Crystal record: Cd4S3Te (Pmn21)

This crystal was modelled from Hg4S3Te (Pmn21) by replacing Hg by Cd.

Method
We optimised the atoms and lattice with plane-wave r2SCAN in our DFT code, keeping the symmetry. We then ran the hybrid HSE06 (VASP) on the result. For comparison we relaxed it with PBEsol (our DFT code) and the machine-learned potential PET-OMat-S.

Computing times, on virtual CPUs of a shared AMD EPYC server
Method | k-points | One run
r2SCAN (our DFT code) | 3×4×4 | 67 s on 2 CPUs
PBEsol (our DFT code) | 3×4×4 | 1.8 min on 1 CPU
r2SCAN+D4 (our DFT code) | 3×4×4 | 48 s on 2 CPUs
TM (VASP) | 3×4×4 | not given
HSE06 (VASP) | 2×2×2 | not given
HISS (our DFT code) | 2×3×3 | 93 s on 2 CPUs
PET-OMat-S | n/a | under 1 s on 1 CPU
One run is the wall time to compute the 16-atom cell from scratch, at fixed geometry with those k-points, plus any analysis of its bands, orbitals and charges, which differs between methods. Semilocal runs correct the energies, forces and stresses of HISS (our DFT code) for a coarse k-mesh, and a single run's time leaves them out.

Spin-orbit coupling is left out of the properties listed below, though the crystal holds Te. The formation energy's elemental references include the S8 molecule.

Structure
Orthorhombic, Pmn21 (No. 31), with a = 8.552 Å, b = 7.402 Å, c = 6.973 Å
S 2a (0, 0.177, 0.901), 4b (0.252, 0.335, 0.403)
Te 2a (0, 0.837, 0.400)
Cd 2a (0, 0.843, 0.995), 2a (0, 0.196, 0.535), 4b (0.235, 0.345, 0.038)

Cd has 3 S at 2.54 to 2.57 and 1 Te at 2.81 to 2.83 Å.

Properties
Property | r2SCAN | HSE06 | PBEsol | PET-OMat-S
Band gap (eV) | 1.41 | 1.91 | 0.89 | n/a
Formation energy (eV/atom) | −0.746 | n/a | −0.564 | −0.587
Volume per atom (Å³) | 27.59 | n/a | 26.80 | 28.44
Bulk modulus (GPa) | n/a | n/a | 55 | 48
Harmonic-mean electron mass (m_e) | 0.135 | n/a | 0.097 | n/a
Harmonic-mean hole mass (m_e) | 0.38 | n/a | 0.27 | n/a

In r2SCAN the gap is direct; the valence edge is mainly S p and Te p; the conduction edge is mainly Cd s and S s.

Stability
At 0 K, r2SCAN finds no imaginary vibration at the zone centre.